Relaxed structures: Al3PSb2

In Al3PSb2, one Al atom in 15 (next to 2 P and 2 Sb) was replaced by Zn, Sn or Hg. All runs used one cell of 30 atoms, in which the atoms and the lattice relaxed.

Al3PSb2 (Cm), relaxed in PBEsol:
{"group": "Cm", "cell": {"a": 7.239, "b": 12.573, "c": 4.183, "beta": 125.29}, "sites": [["Al", "2a", 0.0335, 0, 0.0332], ["Al", "4b", 0.4825, 0.1528, 0.9825], ["P", "2a", 0.2462, 0, 0.7461], ["Sb", "4b", 0.2527, 0.3351, 0.7528]]}

Zn substituting for Al (next to 2 P and 2 Sb) in Al3PSb2 (Cm), 1 in 15, relaxed in PBEsol:
30
Lattice="-6.2753 6.231 2.9655 6.2753 6.231 2.9655 0 8.3075 -5.9301" pbc="T T T"
Al -1.928 10.414 -2.857
Al 1.928 10.414 -2.857
Al -1.923 14.519 -2.864
Al 1.923 14.519 -2.864
Sb -4.21 10.379 -1.487
P 0 10.396 -1.464
Sb 4.21 10.379 -1.487
Sb -4.206 14.55 -1.505
P 0 14.538 -1.463
Sb 4.206 14.55 -1.505
P 0 2.07 -1.445
P 0 6.239 -1.439
Zn 0 4.152 -0.245
Al 0 8.309 -0.219
Al 0 12.464 -0.196
Al 0 16.611 -0.194
Al -4.376 8.287 0.129
Al 4.376 8.287 0.129
Al -4.385 12.476 0.121
Al 4.385 12.476 0.121
Sb -2.022 4.156 1.43
Sb 2.022 4.156 1.43
Sb -2.069 8.31 1.461
Sb 2.069 8.31 1.461
Sb -2.082 12.45 1.456
Sb 2.082 12.45 1.456
Al -1.941 10.381 3.104
Al 1.941 10.381 3.104
P 0 10.376 4.473
Al 0 12.469 5.713

Sn substituting for Al (next to 2 P and 2 Sb) in Al3PSb2 (Cm), 1 in 15, spin-polarized, relaxed in PBEsol:
30
Lattice="-6.2843 6.4088 2.9433 6.2843 6.4088 2.9433 0 8.5426 -5.8811" pbc="T T T"
Al -1.934 10.657 -2.807
Al 1.934 10.657 -2.807
Al -1.91 14.998 -2.832
Al 1.91 14.998 -2.832
P 0 6.662 -1.51
Sb -4.211 14.968 -1.488
Sb 4.211 14.968 -1.488
Sb -4.24 10.663 -1.433
Sb 4.24 10.663 -1.433
P 0 10.769 -1.439
P 0 14.956 -1.43
Sn 0 4.273 -0.3
Al 0 8.687 -0.218
Al 0 12.855 -0.201
Al 0 17.046 -0.192
Al -4.359 8.491 0.093
Al 4.359 8.491 0.093
Al -4.356 12.85 0.077
Al 4.356 12.85 0.077
Sb -2.068 8.558 1.455
Sb 2.068 8.558 1.455
Sb -2.081 12.797 1.454
Sb 2.081 12.797 1.454
Sb -2.148 4.28 1.562
Sb 2.148 4.28 1.562
Al -1.91 10.674 3.032
Al 1.91 10.674 3.032
P 0 10.589 4.443
P 0 14.699 4.393
Al 0 12.677 5.671

Hg substituting for Al (next to 2 P and 2 Sb) in Al3PSb2 (Cm), 1 in 15, relaxed in PBEsol:
30
Lattice="-6.2975 6.2617 2.9803 6.2975 6.2617 2.9803 0 8.3477 -5.9583" pbc="T T T"
Al -1.932 14.625 -2.859
Al 1.932 14.625 -2.859
Al -1.944 10.447 -2.835
Al 1.944 10.447 -2.835
P 0 6.389 -1.521
Sb -4.242 10.414 -1.482
Sb 4.242 10.414 -1.482
P 0 10.482 -1.464
Sb -4.224 14.644 -1.516
P 0 14.611 -1.468
Sb 4.224 14.644 -1.516
Hg 0 4.177 -0.247
Al 0 8.4 -0.219
Al 0 12.542 -0.186
Al 0 16.677 -0.194
Al -4.38 8.3 0.115
Al 4.38 8.3 0.115
Al -4.389 12.549 0.09
Al 4.389 12.549 0.09
Sb -2.102 12.499 1.45
Sb 2.102 12.499 1.45
Sb -2.129 4.181 1.531
Sb 2.129 4.181 1.531
Sb -2.077 8.351 1.459
Sb 2.077 8.351 1.459
Al -1.932 10.428 3.104
Al 1.932 10.428 3.104
P 0 14.481 4.446
P 0 10.394 4.486
Al 0 12.477 5.74
